Relaxed structures: YAg6Al4

In YAg6Al4, one Ag atom in 18 (4-fold site) was replaced by Zn or Pb. All runs used one cell of 33 atoms, in which the atoms and the lattice relaxed.

YAg6Al4 (P-6m2), relaxed in PBEsol:
{"group": "P-6m2", "cell": {"a": 7.341, "c": 4.182}, "sites": [["Ag", "3j", 0.5357, 0.0714, 0], ["Ag", "3k", 0.2019, 0.4037, 0.5], ["Al", "1c", "1/3", "2/3", 0], ["Al", "3k", 0.3939, 0.197, 0.5], ["Y", "1a", 0, 0, 0]]}

YAg6Al4 (P-6m2), relaxed in HSE06:
{"group": "P-6m2", "cell": {"a": 7.415, "c": 4.245}, "sites": [["Ag", "3j", 0.5357, 0.0715, 0], ["Ag", "3k", 0.2019, 0.4038, 0.5], ["Al", "1c", "1/3", "2/3", 0], ["Al", "3k", 0.3956, 0.1978, 0.5], ["Y", "1a", 0, 0, 0]]}

Zn substituting for Ag (4-fold site) in YAg6Al4 (P-6m2), 1 in 18, relaxed in r2SCAN:
33
Lattice="-3.6922 -6.3952 4.2269 7.3509 0.0229 4.2322 -3.6556 6.3775 4.2322" pbc="T T T"
Ag -1.467 -3.421 4.221
Ag 1.444 -3.411 4.239
Y -0.018 0.013 4.23
Ag -3.669 0.438 4.231
Ag 3.678 0.458 4.221
Ag -2.212 2.962 4.23
Ag 2.231 2.984 4.24
Al -0.004 4.274 4.246
Al -1.516 -5.096 6.35
Al 1.479 -5.115 6.344
Ag -3.722 -3.776 6.34
Ag 3.679 -3.809 6.347
Al -0.035 -2.531 6.338
Zn -5.109 -1.312 6.344
Ag -2.281 -1.28 6.347
Ag 2.204 -1.295 6.326
Ag 5.126 -1.272 6.345
Al -5.129 1.242 6.345
Al 2.198 1.261 6.344
Al 5.159 1.28 6.335
Ag 0.011 2.578 6.348
Al -3.647 3.847 6.349
Al 3.713 3.848 6.348
Ag 1.485 5.099 6.346
Al -2.183 1.273 6.358
Ag -1.43 5.12 6.367
Ag 1.43 -3.411 8.448
Al 3.65 -2.107 8.448
Y -7.31 -0.035 8.44
Y 0.036 -0.021 8.48
Ag -3.677 0.452 8.472
Ag 2.25 2.97 8.463
Al 0.023 4.256 8.463

Zn substituting for Ag (4-fold site) in YAg6Al4 (P-6m2), 1 in 18, relaxed in PBEsol:
33
Lattice="-3.6743 -6.3641 4.1808 7.3118 0.0248 4.1862 -3.6344 6.3446 4.1862" pbc="T T T"
Ag -1.451 -3.408 4.175
Ag 1.431 -3.397 4.193
Y -0.018 0.013 4.184
Ag -3.648 0.439 4.183
Ag 3.659 0.463 4.176
Ag -2.202 2.943 4.186
Ag 2.228 2.964 4.193
Al 0.002 4.248 4.205
Al -1.532 -5.083 6.281
Al 1.489 -5.1 6.275
Ag -3.705 -3.752 6.271
Ag 3.658 -3.786 6.274
Al -0.036 -2.492 6.269
Zn -5.082 -1.306 6.275
Ag -2.275 -1.276 6.279
Ag 2.195 -1.29 6.259
Ag 5.095 -1.264 6.271
Al -5.119 1.225 6.275
Al 2.166 1.243 6.275
Al -2.153 1.253 6.289
Al 5.152 1.267 6.266
Ag 0.01 2.567 6.284
Al 3.694 3.849 6.28
Al -3.626 3.851 6.28
Ag -1.418 5.092 6.296
Ag 1.476 5.073 6.281
Y -7.272 -0.034 8.349
Ag 1.419 -3.395 8.355
Al 3.636 -2.098 8.351
Y 0.033 -0.021 8.387
Ag -3.657 0.452 8.381
Ag 2.244 2.953 8.371
Al 0.023 4.236 8.371

Zn substituting for Ag (4-fold site) in YAg6Al4 (P-6m2), 1 in 18, relaxed in HSE06:
33
Lattice="-3.7105 -6.4268 4.2406 7.3904 0.0204 4.2447 -3.6775 6.4105 4.2447" pbc="T T T"
Ag -1.462 -3.442 4.236
Y -0.018 0.012 4.243
Ag -3.692 0.444 4.243
Ag 3.699 0.466 4.235
Ag -2.229 2.978 4.243
Ag 1.448 -3.433 4.252
Ag 2.251 2.99 4.251
Al 0.005 4.286 4.265
Ag 2.221 -1.306 6.349
Al -1.536 -5.131 6.368
Al 1.499 -5.148 6.364
Ag -3.739 -3.791 6.359
Ag 3.698 -3.825 6.362
Al -0.033 -2.528 6.359
Zn -5.133 -1.319 6.364
Ag -2.296 -1.29 6.368
Ag 5.151 -1.279 6.359
Al -5.171 1.251 6.364
Al -2.187 1.271 6.375
Al 2.193 1.256 6.364
Al 5.198 1.281 6.357
Ag 0.007 2.592 6.372
Al -3.667 3.886 6.368
Al 3.723 3.876 6.367
Ag -1.435 5.142 6.383
Ag 1.485 5.123 6.369
Ag 1.438 -3.429 8.475
Al 3.682 -2.124 8.466
Y -7.354 -0.029 8.466
Y 0.03 -0.02 8.506
Ag -3.698 0.456 8.497
Ag 2.263 2.982 8.488
Al 0.018 4.278 8.488

Pb substituting for Ag (4-fold site) in YAg6Al4 (P-6m2), 1 in 18, relaxed in r2SCAN:
33
Lattice="-3.7461 -6.4884 4.2476 7.3943 0.0718 4.2711 -3.635 6.4396 4.2711" pbc="T T T"
Ag -3.659 0.445 4.234
Ag 2.264 2.956 4.218
Ag -1.419 -3.424 4.308
Al 3.615 -2.077 4.263
Y 0.005 0.007 4.263
Ag 3.717 0.493 4.277
Ag -2.206 2.961 4.292
Al 0.101 4.294 4.355
Ag 3.652 -3.82 6.331
Al -1.49 -5.201 6.37
Al 1.465 -5.161 6.387
Ag -3.695 -3.891 6.392
Al 0.022 -2.582 6.404
Pb -5.248 -1.286 6.387
Ag -2.215 -1.328 6.382
Ag 2.212 -1.291 6.424
Ag 5.131 -1.216 6.353
Al 2.16 1.244 6.4
Al -2.195 1.265 6.388
Al 5.21 1.356 6.409
Al -5.053 1.504 6.423
Ag -0.008 2.619 6.444
Al 3.574 3.711 6.375
Al -3.623 3.962 6.398
Ag -1.402 5.185 6.374
Ag 1.508 5.202 6.466
Al 3.735 -2.147 8.443
Y 3.618 -6.354 8.548
Ag 1.463 -3.497 8.496
Y -0.061 0.01 8.497
Ag -3.612 0.448 8.549
Ag -2.195 2.989 8.52
Ag 2.237 3.059 8.534

Pb substituting for Ag (4-fold site) in YAg6Al4 (P-6m2), 1 in 18, relaxed in PBEsol:
33
Lattice="-3.7223 -6.4472 4.2019 7.3576 0.0649 4.2244 -3.6226 6.4043 4.2244" pbc="T T T"
Al 3.588 -2.062 4.217
Y 0.004 0.007 4.217
Ag 3.701 0.497 4.233
Ag -2.207 2.95 4.248
Ag 2.268 2.93 4.159
Ag -1.395 -3.414 4.275
Al 0.111 4.247 4.314
Al -1.506 -5.194 6.302
Al 1.471 -5.138 6.318
Ag -3.672 -3.854 6.313
Ag 3.632 -3.798 6.255
Al 0.032 -2.531 6.334
Pb -5.221 -1.274 6.318
Ag -2.212 -1.326 6.322
Ag 5.104 -1.207 6.267
Al -2.171 1.24 6.316
Al 2.126 1.235 6.328
Al 5.206 1.34 6.342
Al 3.549 3.701 6.303
Al -3.621 3.96 6.33
Ag -1.401 5.14 6.292
Ag 2.215 -1.277 6.367
Al -5.045 1.495 6.355
Ag -0.017 2.603 6.391
Ag 1.491 5.172 6.403
Al 3.743 -2.14 8.344
Y 3.607 -6.322 8.448
Ag 1.463 -3.468 8.404
Y -0.058 0.01 8.412
Ag 3.708 0.516 8.41
Ag -2.194 2.965 8.425
Ag 2.22 3.041 8.441
Ag -3.602 0.439 8.456

Pb substituting for Ag (4-fold site) in YAg6Al4 (P-6m2), 1 in 18, relaxed in HSE06:
33
Lattice="-3.7632 -6.5181 4.258 7.4291 0.0734 4.2843 -3.651 6.4705 4.2843" pbc="T T T"
Ag 2.281 2.969 4.227
Y -3.784 -6.463 4.282
Ag -1.421 -3.443 4.324
Al 3.628 -2.083 4.276
Y 0.005 0.008 4.276
Ag 3.734 0.503 4.29
Ag -2.226 2.978 4.307
Al 0.103 4.312 4.374
Ag 3.672 -3.835 6.347
Al -1.514 -5.234 6.388
Al 1.485 -5.192 6.405
Ag -3.715 -3.897 6.407
Al 0.023 -2.573 6.421
Pb -5.261 -1.297 6.405
Ag -2.236 -1.335 6.402
Ag 2.227 -1.298 6.442
Ag 5.149 -1.218 6.368
Al 2.153 1.243 6.414
Al -2.192 1.261 6.408
Al 5.251 1.359 6.428
Al -5.08 1.506 6.444
Al 3.594 3.737 6.391
Al -3.641 4.002 6.421
Ag -1.403 5.208 6.394
Ag -0.011 2.637 6.467
Ag 1.516 5.225 6.488
Ag 1.464 -3.509 8.517
Al 3.756 -2.155 8.462
Y -0.048 0.007 8.527
Ag 3.747 0.529 8.528
Ag -2.21 3.003 8.545
Ag -3.633 0.456 8.576
Ag 2.252 3.074 8.56
